Relaxed structures: Ga2TeSe

Sheets with different numbers of (0001) layers were taken from layered Ga2TeSe, stacked as in the bulk. Each sheet stands free in vacuum, and its atoms and in-plane lattice relaxed.

Ga2TeSe (P3m1), relaxed in PBE+D3(BJ) (GPAW):
{"group": "P3m1", "cell": {"a": 3.94, "c": 16.157}, "sites": [["Ga", "1a", 0, 0, 0.4271], ["Ga", "1a", 0, 0, 0.5786], ["Ga", "1b", "1/3", "2/3", 0.0799], ["Ga", "1b", "1/3", "2/3", 0.9284], ["Se", "1a", 0, 0, 0.1487], ["Se", "1c", "2/3", "1/3", 0.6475], ["Te", "1a", 0, 0, 0.8457], ["Te", "1c", "2/3", "1/3", 0.3442]]}

A sheet of Ga2TeSe (P3m1), 1 layer, relaxed in PBE+D3(BJ) (GPAW):
4
Lattice="3.9325 0 0 -1.9663 3.4057 0 0 0 17.8961" pbc="T T F"
Te 0 0 6.486
Ga 1.966 1.135 7.837
Ga 1.966 1.135 10.288
Se 0 0 11.405

A sheet of Ga2TeSe (P3m1), 2 layers, relaxed in PBE+D3(BJ) (GPAW):
8
Lattice="3.9343 0 0 -1.9671 3.4072 0 0 0 25.9544" pbc="T T F"
Te 0 0 6.469
Ga 1.967 1.136 7.818
Ga 1.967 1.136 10.268
Se 0 0 11.382
Te 0 2.271 14.566
Ga 0 0 15.914
Ga 0 0 18.365
Se 0 2.271 19.478

A sheet of Ga2TeSe (P3m1), 3 layers, relaxed in PBE+D3(BJ) (GPAW):
12
Lattice="3.9353 0 0 -1.9677 3.4081 0 0 0 34.0538" pbc="T T F"
Te 0 0 6.453
Ga 1.968 1.136 7.802
Ga 1.968 1.136 10.252
Se 0 0 11.366
Te 0 2.272 14.546
Ga 0 0 15.893
Ga 0 0 18.342
Se 0 2.272 19.454
Te 0 0 22.687
Ga 1.968 1.136 24.032
Ga 1.968 1.136 26.483
Se 0 0 27.597
